Relaxed structures: Cd2Hg2ZnS5

In Cd2Hg2ZnS5, every S atom was replaced by Se or Te. Each began in the structure of Cd2Hg2ZnS5, and the atoms and the lattice relaxed within its symmetry.

Cd2Hg2ZnS5 (Cm), relaxed in vdW-DF2 (VASP):
{"group": "Cm", "cell": {"a": 14.097, "b": 4.237, "c": 10.435, "beta": 119.11}, "sites": [["Cd", "2a", 0.1037, 0.5, 0.4107], ["Cd", "2a", 0.4934, 0.5, 0.9969], ["Hg", "2a", 0.2958, 0.5, 0.188], ["Hg", "2a", 0.4089, 0, 0.6074], ["S", "2a", 0.0047, 0, 0.2555], ["S", "2a", 0.1164, 0.5, 0.671], ["S", "2a", 0.1894, 0, 0.0238], ["S", "2a", 0.3013, 0.5, 0.4468], ["S", "2a", 0.3862, 0, 0.8498], ["Zn", "2a", 0.2002, 0, 0.8002]]}

Cd2Hg2ZnS5 (Cm), relaxed in r2SCAN+SOC (our DFT code):
{"group": "Cm", "cell": {"a": 13.556, "b": 4.078, "c": 10.033, "beta": 119.19}, "sites": [["Cd", "2a", 0.1043, 0.5, 0.4118], ["Cd", "2a", 0.4939, 0.5, 0.9961], ["Hg", "2a", 0.2961, 0.5, 0.1885], ["Hg", "2a", 0.4077, 0, 0.6057], ["S", "2a", 0.0034, 0, 0.2548], ["S", "2a", 0.1144, 0.5, 0.6718], ["S", "2a", 0.1923, 0, 0.0282], ["S", "2a", 0.3028, 0.5, 0.4468], ["S", "2a", 0.3857, 0, 0.846], ["Zn", "2a", 0.1995, 0, 0.8002]]}

Cd2Hg2ZnS5 (Cm), relaxed in revPBE0 (our DFT code):
{"group": "Cm", "cell": {"a": 13.684, "b": 4.12, "c": 10.123, "beta": 119.27}, "sites": [["Cd", "2a", 0.1039, 0.5, 0.4106], ["Cd", "2a", 0.4942, 0.5, 0.9962], ["Hg", "2a", 0.2967, 0.5, 0.1893], ["Hg", "2a", 0.4066, 0, 0.6051], ["S", "2a", 0.0033, 0, 0.2544], ["S", "2a", 0.1131, 0.5, 0.6699], ["S", "2a", 0.1929, 0, 0.03], ["S", "2a", 0.3025, 0.5, 0.4471], ["S", "2a", 0.3869, 0, 0.8467], ["Zn", "2a", 0.1997, 0, 0.8006]]}

Cd2Hg2ZnS5 (Cm), relaxed in LDA (SIESTA):
{"group": "Cm", "cell": {"a": 13.345, "b": 4.026, "c": 9.894, "beta": 119.1}, "sites": [["Cd", "2a", 0.1053, 0.5, 0.4118], ["Cd", "2a", 0.4938, 0.5, 0.9976], ["Hg", "2a", 0.2959, 0.5, 0.1861], ["Hg", "2a", 0.4066, 0, 0.6074], ["S", "2a", 0.0048, 0, 0.2563], ["S", "2a", 0.1141, 0.5, 0.6701], ["S", "2a", 0.1909, 0, 0.0271], ["S", "2a", 0.3032, 0.5, 0.4461], ["S", "2a", 0.387, 0, 0.849], ["Zn", "2a", 0.1984, 0, 0.7984]]}

Cd2Hg2ZnSe5 (Cm), relaxed in vdW-DF2 (VASP):
{"group": "Cm", "cell": {"a": 14.805, "b": 4.457, "c": 10.956, "beta": 119.22}, "sites": [["Cd", "2a", 0.006, 0, 0.0029], ["Cd", "2a", 0.3967, 0, 0.5898], ["Hg", "2a", 0.0925, 0.5, 0.3942], ["Hg", "2a", 0.2034, 0, 0.8112], ["Se", "2a", 0.1124, 0.5, 0.1503], ["Se", "2a", 0.199, 0, 0.5533], ["Se", "2a", 0.3094, 0.5, 0.9733], ["Se", "2a", 0.3852, 0, 0.3306], ["Se", "2a", 0.4953, 0.5, 0.7447], ["Zn", "2a", 0.2999, 0.5, 0.1996]]}

Cd2Hg2ZnSe5 (Cm), relaxed in revPBE0 (our DFT code):
{"group": "Cm", "cell": {"a": 14.301, "b": 4.309, "c": 10.58, "beta": 119.29}, "sites": [["Cd", "2a", 0.1035, 0.5, 0.4101], ["Cd", "2a", 0.4946, 0.5, 0.9964], ["Hg", "2a", 0.2972, 0.5, 0.1901], ["Hg", "2a", 0.4057, 0, 0.6038], ["Se", "2a", 0.0032, 0, 0.2542], ["Se", "2a", 0.1121, 0.5, 0.6688], ["Se", "2a", 0.1938, 0, 0.032], ["Se", "2a", 0.3022, 0.5, 0.4472], ["Se", "2a", 0.3881, 0, 0.8468], ["Zn", "2a", 0.1997, 0, 0.8007]]}

Cd2Hg2ZnSe5 (Cm), relaxed in LDA (SIESTA):
{"group": "Cm", "cell": {"a": 13.957, "b": 4.226, "c": 10.357, "beta": 119.29}, "sites": [["Cd", "2a", 0.006, 0, 0.0016], ["Cd", "2a", 0.3947, 0, 0.5883], ["Hg", "2a", 0.0949, 0.5, 0.3942], ["Hg", "2a", 0.2041, 0, 0.8139], ["Se", "2a", 0.1116, 0.5, 0.1513], ["Se", "2a", 0.1966, 0, 0.554], ["Se", "2a", 0.3082, 0.5, 0.9708], ["Se", "2a", 0.3871, 0, 0.3309], ["Se", "2a", 0.4953, 0.5, 0.7433], ["Zn", "2a", 0.3016, 0.5, 0.2018]]}

Cd2Hg2ZnTe5 (Cm), relaxed in PBEsol (our DFT code):
{"group": "Cm", "cell": {"a": 15.018, "b": 4.532, "c": 11.104, "beta": 119.39}, "sites": [["Cd", "2a", 0.1032, 0.5, 0.4097], ["Cd", "2a", 0.4959, 0.5, 0.9969], ["Hg", "2a", 0.2973, 0.5, 0.191], ["Hg", "2a", 0.4046, 0, 0.6032], ["Te", "2a", 0.0028, 0, 0.2539], ["Te", "2a", 0.1107, 0.5, 0.6675], ["Te", "2a", 0.195, 0, 0.0339], ["Te", "2a", 0.302, 0.5, 0.4472], ["Te", "2a", 0.3892, 0, 0.8468], ["Zn", "2a", 0.1993, 0, 0.7998]]}

Cd2Hg2ZnTe5 (Cm), relaxed in vdW-DF2 (VASP):
{"group": "Cm", "cell": {"a": 15.823, "b": 4.771, "c": 11.702, "beta": 119.33}, "sites": [["Cd", "2a", 0.005, 0, 0.0026], ["Cd", "2a", 0.3969, 0, 0.5909], ["Hg", "2a", 0.0944, 0.5, 0.3959], ["Hg", "2a", 0.2028, 0, 0.8098], ["Te", "2a", 0.1106, 0.5, 0.1508], ["Te", "2a", 0.1989, 0, 0.553], ["Te", "2a", 0.3072, 0.5, 0.9688], ["Te", "2a", 0.388, 0, 0.3332], ["Te", "2a", 0.4961, 0.5, 0.7454], ["Zn", "2a", 0.3001, 0.5, 0.1996]]}

Cd2Hg2ZnTe5 (Cm), relaxed in r2SCAN+SOC (our DFT code):
{"group": "Cm", "cell": {"a": 15.143, "b": 4.567, "c": 11.198, "beta": 119.36}, "sites": [["Cd", "2a", 0.0043, 0, 0.0036], ["Cd", "2a", 0.3968, 0, 0.5901], ["Hg", "2a", 0.0954, 0.5, 0.3975], ["Hg", "2a", 0.2026, 0, 0.8086], ["Te", "2a", 0.1113, 0.5, 0.1543], ["Te", "2a", 0.1976, 0, 0.5527], ["Te", "2a", 0.3043, 0.5, 0.9652], ["Te", "2a", 0.3896, 0, 0.3321], ["Te", "2a", 0.4976, 0.5, 0.7464], ["Zn", "2a", 0.3006, 0.5, 0.1995]]}

Cd2Hg2ZnTe5 (Cm), relaxed in revPBE0 (our DFT code):
{"group": "Cm", "cell": {"a": 15.279, "b": 4.605, "c": 11.298, "beta": 119.35}, "sites": [["Cd", "2a", 0.1029, 0.5, 0.4089], ["Cd", "2a", 0.4959, 0.5, 0.9967], ["Hg", "2a", 0.2978, 0.5, 0.1921], ["Hg", "2a", 0.4041, 0, 0.6023], ["Te", "2a", 0.0022, 0, 0.2532], ["Te", "2a", 0.1097, 0.5, 0.6664], ["Te", "2a", 0.1959, 0, 0.0359], ["Te", "2a", 0.3021, 0.5, 0.4476], ["Te", "2a", 0.3897, 0, 0.8462], ["Zn", "2a", 0.1997, 0, 0.8007]]}

Cd2Hg2ZnTe5 (Cm), relaxed in HSE06 (our DFT code):
{"group": "Cm", "cell": {"a": 15.178, "b": 4.577, "c": 11.223, "beta": 119.36}, "sites": [["Cd", "2a", 0.1029, 0.5, 0.409], ["Cd", "2a", 0.496, 0.5, 0.9967], ["Hg", "2a", 0.2977, 0.5, 0.192], ["Hg", "2a", 0.4042, 0, 0.6024], ["Te", "2a", 0.0023, 0, 0.2533], ["Te", "2a", 0.1098, 0.5, 0.6666], ["Te", "2a", 0.1959, 0, 0.0358], ["Te", "2a", 0.3021, 0.5, 0.4476], ["Te", "2a", 0.3896, 0, 0.8463], ["Zn", "2a", 0.1995, 0, 0.8004]]}

Cd2Hg2ZnTe5 (Cm), relaxed in LDA (SIESTA):
{"group": "Cm", "cell": {"a": 14.906, "b": 4.506, "c": 11.032, "beta": 119.47}, "sites": [["Cd", "2a", 0.1036, 0.5, 0.4097], ["Cd", "2a", 0.4966, 0.5, 0.9987], ["Hg", "2a", 0.2967, 0.5, 0.1902], ["Hg", "2a", 0.4033, 0, 0.6035], ["Te", "2a", 0.003, 0, 0.2546], ["Te", "2a", 0.1096, 0.5, 0.6663], ["Te", "2a", 0.1952, 0, 0.034], ["Te", "2a", 0.3021, 0.5, 0.4469], ["Te", "2a", 0.3905, 0, 0.8479], ["Zn", "2a", 0.1993, 0, 0.7983]]}

Cd2Hg2ZnSe5 (Cm), held on the lattice of Cd2Hg2ZnS5, relaxed in r2SCAN (our DFT code):
{"group": "Cm", "cell": {"a": 13.58, "b": 4.082, "c": 10.051, "beta": 119.16}, "sites": [["Cd", "2a", 0.0061, 0, 0.0014], ["Cd", "2a", 0.3937, 0, 0.5851], ["Hg", "2a", 0.0929, 0.5, 0.3933], ["Hg", "2a", 0.2037, 0, 0.8153], ["Se", "2a", 0.1141, 0.5, 0.1526], ["Se", "2a", 0.197, 0, 0.5558], ["Se", "2a", 0.3099, 0.5, 0.9738], ["Se", "2a", 0.3857, 0, 0.3278], ["Se", "2a", 0.4948, 0.5, 0.7422], ["Zn", "2a", 0.3023, 0.5, 0.2027]]}

Cd2Hg2ZnSe5 (Cm), held on the lattice of Cd2Hg2ZnS5, relaxed in PBEsol (our DFT code):
{"group": "Cm", "cell": {"a": 13.464, "b": 4.052, "c": 9.963, "beta": 119.22}, "sites": [["Cd", "2a", 0.1068, 0.5, 0.4154], ["Cd", "2a", 0.494, 0.5, 0.9992], ["Hg", "2a", 0.2965, 0.5, 0.1839], ["Hg", "2a", 0.4064, 0, 0.6064], ["Se", "2a", 0.0057, 0, 0.2586], ["Se", "2a", 0.1138, 0.5, 0.672], ["Se", "2a", 0.19, 0, 0.0262], ["Se", "2a", 0.303, 0.5, 0.4436], ["Se", "2a", 0.3864, 0, 0.8479], ["Zn", "2a", 0.1975, 0, 0.7967]]}

Cd2Hg2ZnSe5 (Cm), held on the lattice of Cd2Hg2ZnS5, relaxed in vdW-DF2 (VASP):
{"group": "Cm", "cell": {"a": 14.098, "b": 4.237, "c": 10.436, "beta": 119.12}, "sites": [["Cd", "2a", 0.1054, 0.5, 0.413], ["Cd", "2a", 0.4938, 0.5, 0.9992], ["Hg", "2a", 0.2956, 0.5, 0.1852], ["Hg", "2a", 0.4083, 0, 0.6079], ["Se", "2a", 0.0053, 0, 0.2577], ["Se", "2a", 0.1157, 0.5, 0.6711], ["Se", "2a", 0.1887, 0, 0.0241], ["Se", "2a", 0.3022, 0.5, 0.445], ["Se", "2a", 0.3866, 0, 0.8495], ["Zn", "2a", 0.1983, 0, 0.7972]]}

Cd2Hg2ZnSe5 (Cm), held on the lattice of Cd2Hg2ZnS5, relaxed in revPBE0 (our DFT code):
{"group": "Cm", "cell": {"a": 13.684, "b": 4.12, "c": 10.124, "beta": 119.27}, "sites": [["Cd", "2a", 0.1048, 0.5, 0.413], ["Cd", "2a", 0.4946, 0.5, 0.9978], ["Hg", "2a", 0.2966, 0.5, 0.1872], ["Hg", "2a", 0.4064, 0, 0.6052], ["Se", "2a", 0.0043, 0, 0.2562], ["Se", "2a", 0.1133, 0.5, 0.6709], ["Se", "2a", 0.192, 0, 0.0292], ["Se", "2a", 0.3025, 0.5, 0.4454], ["Se", "2a", 0.3871, 0, 0.8469], ["Zn", "2a", 0.1984, 0, 0.7981]]}

Cd2Hg2ZnSe5 (Cm), held on the lattice of Cd2Hg2ZnS5, relaxed in HSE06 (our DFT code):
{"group": "Cm", "cell": {"a": 13.601, "b": 4.095, "c": 10.063, "beta": 119.27}, "sites": [["Cd", "2a", 0.0052, 0, 0.0017], ["Cd", "2a", 0.3948, 0, 0.5867], ["Hg", "2a", 0.0937, 0.5, 0.3943], ["Hg", "2a", 0.2036, 0, 0.8133], ["Se", "2a", 0.1129, 0.5, 0.1526], ["Se", "2a", 0.1973, 0, 0.5548], ["Se", "2a", 0.3082, 0.5, 0.9714], ["Se", "2a", 0.3868, 0, 0.3292], ["Se", "2a", 0.4956, 0.5, 0.7434], ["Zn", "2a", 0.3019, 0.5, 0.2025]]}

Cd2Hg2ZnSe5 (Cm), held on the lattice of Cd2Hg2ZnS5, relaxed in LDA (SIESTA):
{"group": "Cm", "cell": {"a": 13.346, "b": 4.026, "c": 9.895, "beta": 119.1}, "sites": [["Cd", "2a", 0.1204, 0.5, 0.4272], ["Cd", "2a", 0.4902, 0.5, 0.001], ["Hg", "2a", 0.3055, 0.5, 0.1693], ["Hg", "2a", 0.3948, 0, 0.6072], ["Se", "2a", 0.0174, 0, 0.2689], ["Se", "2a", 0.1056, 0.5, 0.6687], ["Se", "2a", 0.1866, 0, 0.0283], ["Se", "2a", 0.3095, 0.5, 0.4332], ["Se", "2a", 0.3812, 0, 0.8521], ["Zn", "2a", 0.1888, 0, 0.7941]]}
